CsHgSb (R3m)

CsHgSb was derived from CsZnSb (R3m) by replacing Zn by Hg.

Method
The geometry is from r2SCAN (VASP, 450 eV cutoff) under symmetry constraints. Values from PBEsol (VASP) and the machine-learned potential PET-OMat-S follow a separate relaxation.

Computing times, on virtual CPUs of a shared Intel Xeon server
Method | k-points | One run
r2SCAN (VASP) | 10×10×10 | 4.5 min on 2 CPUs
PBEsol (VASP) | 10×10×10 | 80 s on 1 CPU
HSE06 (VASP) | 10×10×10 | 19 min on 16 CPUs
PET-OMat-S | n/a | under 1 s on 1 CPU
One run is the wall time to compute the 3-atom cell from scratch, at fixed geometry with those k-points, plus any analysis of its bands, orbitals and charges, which differs between methods. HSE06 (VASP) takes its exact exchange from every second k-point along each axis.

The density of states is a broadened average over interpolated bands, and can be 20% or more from the value at the Fermi level itself.

Structure
Trigonal, R3m (No. 160, hexagonal axes), with a = 4.872 Å, c = 18.831 Å
Hg 3a (0, 0, 0.1892)
Sb 3a (0, 0, 0.5058)
Cs 3a (0, 0, 0.9980)

Properties
Formation energy (eV/atom): r2SCAN gives −0.424, PBEsol gives −0.337, PET-OMat-S gives −0.319
Volume per atom (Å³): r2SCAN gives 43.02, PBEsol gives 41.52, PET-OMat-S gives 44.82
Bulk modulus (GPa): PBEsol gives 21
Density of states at E_F (states/eV per atom): r2SCAN gives 0.06, PBEsol gives 0.07
Shear modulus (GPa): PBEsol gives 6
Highest phonon at Γ (cm⁻¹): PBEsol gives 126, PET-OMat-S gives 110

It has no band gap in r2SCAN, and the states at the Fermi level are mainly Sb p and Hg p. It has none in HSE06 either.

Stability
At 0 K, PBEsol finds no imaginary vibration at the zone centre, though PET-OMat-S finds almost no stiffness against one strain.